Relaxed structures: Fe4Si3Ge

One point defect at a time was put into Fe4Si3Ge: Fe-on-Si antisite; Si-on-Fe antisite (next to 6 Fe, 1 Ge and 6 Si). The perfect cell has 32 atoms. Its lattice was held, and the atoms relaxed.

Fe4Si3Ge (R3), relaxed in r2SCAN:
{"group": "R3", "cell": {"a": 6.277, "c": 7.754}, "sites": [["Fe", "3a", 0, 0, 0.1389], ["Fe", "9b", 0.0118, 0.7556, 0.6198], ["Ge", "3a", 0, 0, 0.8417], ["Si", "9b", 0.1106, 0.397, 0.0533]]}

A neutral Fe-on-Si antisite in Fe4Si3Ge (R3), 32-atom cell, spin-polarized, relaxed in r2SCAN:
32
Lattice="0 7.2475 2.5848 6.2765 -3.6238 2.5848 6.2765 3.6238 -2.5848" pbc="T T T"
Ge 6.31 3.594 -1.397
Si 8.433 0.581 -0.363
Si 2.552 3.246 -0.407
Si 8.84 3.245 -0.353
Si 5.322 6.024 -0.415
Si 7.826 7.014 -0.375
Si 4.703 1.616 -0.322
Fe 0.726 2.23 0.349
Fe 6.981 2.182 0.342
Fe 4.693 3.775 0.312
Fe 3.953 -0.494 0.391
Fe 10.277 -0.471 0.377
Fe 10.966 3.695 0.424
Fe 7.134 4.937 0.354
Fe 3.907 7.701 0.416
Fe 7.854 9.114 0.367
Ge 6.217 0.059 1.224
Ge 3.164 5.462 1.18
Ge 9.467 5.452 1.161
Fe 3.066 1.78 1.443
Fe 9.422 1.809 1.491
Fe 6.261 7.214 1.487
Si 11.973 5.124 2.092
Si 2.16 7.816 2.15
Si 4.716 -2.023 2.186
Fe 5.302 2.391 2.178
Si 7.748 3.368 2.163
Si 5.687 5.009 2.178
Fe 7.863 5.519 2.922
Fe 7.238 1.244 2.992
Fe 3.79 4.087 2.993
Fe 6.298 3.662 4.062

A neutral Fe-on-Si antisite in Fe4Si3Ge (R3), 32-atom cell, spin-polarized, relaxed in PBEsol (doubtful):
32
Lattice="0 7.2437 2.5834 6.2732 -3.6218 2.5834 6.2732 3.6218 -2.5834" pbc="T T T"
Ge 6.26 3.629 -1.374
Si 2.148 0.604 -0.42
Si 8.41 0.589 -0.412
Si 4.695 1.561 -0.379
Si 10.943 1.573 -0.415
Si 8.837 3.279 -0.412
Si 5.278 6.032 -0.401
Si 7.805 6.989 -0.403
Fe 3.972 -0.49 0.371
Fe 10.253 -0.474 0.369
Fe 0.722 2.214 0.353
Fe 6.97 2.214 0.353
Fe 4.689 3.702 0.395
Fe 10.973 3.704 0.39
Fe 7.122 4.945 0.352
Fe 3.866 7.677 0.375
Fe 7.837 9.125 0.385
Ge 6.248 0.034 1.238
Ge 9.447 5.438 1.206
Ge 3.137 5.457 1.227
Fe 3.144 1.839 1.473
Fe 9.418 1.827 1.495
Fe 6.265 7.229 1.508
Si 11.986 5.104 2.141
Si 8.848 -0.341 2.152
Fe 5.34 2.364 2.203
Si 7.776 3.358 2.162
Si 5.725 5.049 2.167
Fe 3.845 4.019 2.931
Fe 7.847 5.505 2.93
Fe 7.208 1.265 2.986
Fe 6.276 3.634 4.057

A neutral Si-on-Fe antisite (next to 6 Fe, 1 Ge and 6 Si) in Fe4Si3Ge (R3), 32-atom cell, spin-polarized, relaxed in r2SCAN:
{"group": "R3", "cell": {"a": 12.553, "c": 7.754}, "sites": [["Fe", "9b", 0.0457, 0.7011, 0.9507], ["Fe", "9b", 0.0495, 0.2035, 0.9485], ["Fe", "9b", 0.1276, 0.0088, 0.6212], ["Fe", "9b", 0.1645, 0.3362, 0.4732], ["Fe", "9b", 0.1743, 0.4671, 0.9464], ["Ge", "3a", 0, 0, 0.8527], ["Ge", "9b", 0.0015, 0.4955, 0.842], ["Si", "3a", 0, 0, 0.175], ["Si", "9b", 0.0191, 0.3886, 0.3855], ["Si", "9b", 0.0257, 0.8782, 0.4023], ["Si", "9b", 0.0313, 0.8118, 0.7182], ["Si", "9b", 0.1861, 0.7238, 0.7028]]}

A neutral Si-on-Fe antisite (next to 6 Fe, 1 Ge and 6 Si) in Fe4Si3Ge (R3), 32-atom cell, spin-polarized, relaxed in PBEsol (doubtful):
{"group": "R3", "cell": {"a": 12.546, "c": 7.75}, "sites": [["Fe", "9b", 0.0461, 0.702, 0.9497], ["Fe", "9b", 0.0461, 0.2017, 0.9495], ["Fe", "9b", 0.1302, 0.0073, 0.6209], ["Fe", "9b", 0.1643, 0.3359, 0.4715], ["Fe", "9b", 0.1721, 0.4689, 0.9475], ["Ge", "3a", 0, 0, 0.8415], ["Ge", "9b", 0.0005, 0.4978, 0.837], ["Si", "3a", 0, 0, 0.1673], ["Si", "9b", 0.0199, 0.3872, 0.3868], ["Si", "9b", 0.0237, 0.879, 0.4043], ["Si", "9b", 0.0308, 0.8096, 0.7212], ["Si", "9b", 0.1841, 0.7235, 0.7087]]}
